Relaxed structures: GeO2

In GeO2, a fraction x of the O atoms was replaced by Se. Every composition used one cell of 9 atoms with 6 of these sites, and the atoms and the lattice relaxed.

GeO2 (P3121), relaxed in OFR2 (VASP):
{"group": "P3_121", "cell": {"a": 4.92, "c": 5.668}, "sites": [["Ge", "3a", 0, 0.4466, "2/3"], ["O", "6c", 0.0784, 0.6894, 0.4178]]}

Ge3Se2O4 (P1), unstable to distortion according to a learned potential, relaxed in PBEsol (GPAW):
9
Lattice="4.9279 0.0388 0.0081 -2.4254 5.3663 -0.0456 0.0054 -0.0518 5.9212" pbc="T T T"
O 0.974 4.499 0.776
Se 0.551 1.122 0.987
Ge -0.247 5.08 1.934
O -1.341 3.741 2.467
Se 3.385 0.424 3.896
Ge -1.037 2.677 3.868
O 0.704 2.953 4.203
O 3.165 3.275 5.436
Ge 1.457 2.957 5.843

Ge3Se2O4 (P1), unstable to distortion according to a learned potential, relaxed in r2SCAN (VASP):
9
Lattice="5.0112 0.0242 0.0269 -2.4826 5.3764 -0.063 0.0282 -0.0607 5.9452" pbc="T T T"
O 0.951 4.437 0.797
Se 0.648 1.098 0.985
Ge -0.225 5.084 1.927
O -1.295 3.767 2.5
Se 3.461 0.445 3.884
Ge -1.055 2.703 3.885
O 0.656 2.917 4.278
O 3.151 3.28 5.408
Ge 1.481 2.946 5.854

Ge3Se2O4 (P1), unstable to distortion according to a learned potential, relaxed in OFR2 (VASP):
9
Lattice="4.8929 0.0427 0.0024 -2.4041 5.3547 -0.0551 -0.0014 -0.0654 5.8818" pbc="T T T"
O 0.958 4.469 0.767
Se 0.558 1.132 0.983
Ge -0.248 5.056 1.908
O -1.334 3.727 2.444
Ge -1.031 2.668 3.832
Se 3.355 0.428 3.868
O 0.698 2.922 4.166
O 3.138 3.274 5.382
Ge 1.45 2.942 5.792

GeSeO (P31), relaxed in HSE06 (VASP) (doubtful: two programs disagree under PBEsol):
{"group": "P3_1", "cell": {"a": 5.875, "c": 6.413}, "sites": [["Ge", "3a", 0.0473, 0.491, 0.6523], ["O", "3a", 0.1546, 0.6831, 0.4249], ["Se", "3a", 0.2965, 0.2513, 0.2561]]}

GeSeO (P31), relaxed in PBEsol (GPAW) (doubtful: two programs disagree under PBEsol):
{"group": "P3_1", "cell": {"a": 5.784, "c": 6.432}, "sites": [["Ge", "3a", 0.0461, 0.4855, 0.6558], ["O", "3a", 0.1347, 0.6689, 0.416], ["Se", "3a", 0.2829, 0.2553, 0.2615]]}

GeSeO (P31), relaxed in OFR2 (VASP):
{"group": "P3_1", "cell": {"a": 5.778, "c": 6.409}, "sites": [["Ge", "3a", 0.047, 0.487, 0.6543], ["O", "3a", 0.1375, 0.6714, 0.417], ["Se", "3a", 0.2885, 0.2573, 0.262]]}

Ge3Se5O (P1), relaxed in PBEsol (GPAW):
9
Lattice="6.0551 0.0123 0.1769 -3.0184 5.1778 -0.3398 0.1998 -0.3314 7.0094" pbc="T T T"
Ge 1.616 3.008 0.031
O 0.902 4.575 0.585
Se 1.184 1.369 1.779
Ge -0.124 4.959 2.017
Se -1.635 3.115 2.32
Se 4.127 -0.054 4.406
Ge -1.242 2.218 4.501
Se 1.111 1.896 4.894
Se 3.989 3.526 6.513

Ge3Se5O (P1), relaxed in r2SCAN (VASP):
9
Lattice="6.1932 0.0913 0.1493 -3.0179 5.1629 -0.348 0.1642 -0.3534 7.1438" pbc="T T T"
Ge 1.696 3.014 -0.011
O 0.932 4.512 0.596
Se 1.345 1.434 1.764
Ge -0.039 4.972 2.02
Se -1.615 3.221 2.458
Se 4.239 0.051 4.38
Ge -1.267 2.219 4.586
Se 1.04 1.834 5.065
Se 4.008 3.509 6.573

Ge3Se5O (P1), relaxed in OFR2 (VASP):
9
Lattice="6.0604 0.0371 0.1631 -2.9991 5.1364 -0.3335 0.1817 -0.3277 7.0408" pbc="T T T"
Ge 1.636 3 0.021
O 0.903 4.539 0.581
Se 1.223 1.389 1.767
Ge -0.097 4.929 2.014
Se -1.637 3.133 2.375
Se 4.138 -0.028 4.384
Ge -1.243 2.203 4.529
Se 1.078 1.841 4.962
Se 3.972 3.515 6.514

GeSe2 (P3121), relaxed in HSE06 (VASP):
{"group": "P3_121", "cell": {"a": 6.21, "c": 7.413}, "sites": [["Ge", "3a", 0, 0.4566, "2/3"], ["Se", "6c", 0.0423, 0.6782, 0.3957]]}

GeSe2 (P3121), relaxed in OFR2 (VASP):
{"group": "P3_121", "cell": {"a": 6.076, "c": 7.36}, "sites": [["Ge", "3a", 0, 0.4518, "2/3"], ["Se", "6c", 0.0264, 0.6713, 0.3921]]}
